Relaxed structures: InAl2Sb2As

One point defect at a time was put into InAl2Sb2As: Al vacancy (next to 1 As and 3 Sb); Sb vacancy (next to 4 Al); Sb vacancy (next to 3 Al and 1 In). The perfect cell has 24 atoms. Its lattice was held, and the atoms relaxed.

A neutral Al vacancy (next to 1 As and 3 Sb) in InAl2Sb2As (P3m1), 24-atom cell, relaxed in PBEsol (VASP):
{"group": "P3m1", "cell": {"a": 8.692, "c": 10.6}, "sites": [["Al", "1b", "1/3", "2/3", 0.667], ["Al", "3d", 0.3298, 0.1649, 0.6531], ["Al", "3d", 0.5022, 0.0045, 0.3262], ["As", "1a", 0, 0, 0.1364], ["As", "3d", 0.0017, 0.5008, 0.0925], ["In", "1c", "2/3", "1/3", 0.0095], ["In", "3d", 0.1588, 0.3175, 0.0199], ["Sb", "1b", "1/3", "2/3", 0.4105], ["Sb", "1c", "2/3", "1/3", 0.7377], ["Sb", "3d", 0.1646, 0.3292, 0.748], ["Sb", "3d", 0.3023, 0.1512, 0.3982]]}

A neutral Sb vacancy (next to 4 Al) in InAl2Sb2As (P3m1), 24-atom cell, relaxed in PBEsol (VASP):
23
Lattice="8.6917 0 0 -4.3459 7.5272 0 0 0 10.6004" pbc="T T T"
In -0.016 0.089 0.127
In 2.129 3.709 0.056
In 6.532 3.707 0.057
In 4.329 0.136 0.3
As 4.331 5.024 0.866
As -0.016 5.046 0.966
As 2.077 1.319 1.259
As 6.584 1.318 1.261
Al -0.015 5.491 3.336
Al 4.33 4.957 3.367
Al 1.917 1.411 3.809
Al 6.75 1.414 3.811
Sb 4.332 2.489 4.397
Sb -2.272 6.295 4.433
Sb 2.243 6.298 4.432
Al -0.016 2.178 6.207
Al 4.33 2.556 7.073
Al -2.157 6.146 7.139
Al 2.127 6.145 7.139
Sb -1.986 3.559 7.772
Sb 1.955 3.558 7.771
Sb 4.331 7.486 7.847
Sb 4.331 0.019 7.988

A neutral Sb vacancy (next to 3 Al and 1 In) in InAl2Sb2As (P3m1), 24-atom cell, spin-polarized, relaxed in PBEsol (VASP):
{"group": "P3m1", "cell": {"a": 8.692, "c": 10.6}, "sites": [["Al", "1b", "1/3", "2/3", 0.3347], ["Al", "1c", "2/3", "1/3", 0.654], ["Al", "3d", 0.1702, 0.3404, 0.6718], ["Al", "3d", 0.3273, 0.1636, 0.3192], ["As", "1b", "1/3", "2/3", 0.1], ["As", "3d", 0.31, 0.155, 0.0858], ["In", "1a", 0, 0, 0.9324], ["In", "3d", 0.5043, 0.0087, 0.0268], ["Sb", "1c", "2/3", "1/3", 0.3987], ["Sb", "3d", 0.1642, 0.3284, 0.4183], ["Sb", "3d", 0.5035, 0.007, 0.7561]]}
